Relaxed structures: InGa4P2As3

In InGa4P2As3, every As atom was replaced by Sb or Bi. Each began in the structure of InGa4P2As3, and the atoms and the lattice relaxed within its symmetry.

InGa4P2Sb3 (I-4m2), relaxed in PBEsol (VASP):
{"group": "I-4m2", "cell": {"a": 4.196, "c": 29.629}, "sites": [["Ga", "4e", 0, 0, 0.1971], ["Ga", "4e", 0, 0, 0.4084], ["In", "2a", 0, 0, 0], ["P", "4f", 0, 0.5, 0.5496], ["Sb", "2d", 0, 0.5, 0.75], ["Sb", "4f", 0, 0.5, 0.1445]]}

InGa4P2Bi3 (I-4m2), relaxed in PBEsol (VASP):
{"group": "I-4m2", "cell": {"a": 4.273, "c": 30.426}, "sites": [["Bi", "2d", 0, 0.5, 0.75], ["Bi", "4f", 0, 0.5, 0.1418], ["Ga", "4e", 0, 0, 0.1956], ["Ga", "4e", 0, 0, 0.4126], ["In", "2a", 0, 0, 0], ["P", "4f", 0, 0.5, 0.5474]]}

InGa4P2Sb3 (I-4m2), held on the lattice of InGa4P2As3, relaxed in r2SCAN (VASP):
{"group": "I-4m2", "cell": {"a": 4.008, "c": 28.394}, "sites": [["Ga", "4e", 0, 0, 0.1971], ["Ga", "4e", 0, 0, 0.4087], ["In", "2a", 0, 0, 0], ["P", "4f", 0, 0.5, 0.55], ["Sb", "2d", 0, 0.5, 0.75], ["Sb", "4f", 0, 0.5, 0.1445]]}

InGa4P2Sb3 (I-4m2), held on the lattice of InGa4P2As3, relaxed in PBEsol (VASP):
{"group": "I-4m2", "cell": {"a": 4.001, "c": 28.31}, "sites": [["Ga", "4e", 0, 0, 0.1971], ["Ga", "4e", 0, 0, 0.4089], ["In", "2a", 0, 0, 0], ["P", "4f", 0, 0.5, 0.5499], ["Sb", "2d", 0, 0.5, 0.75], ["Sb", "4f", 0, 0.5, 0.1443]]}
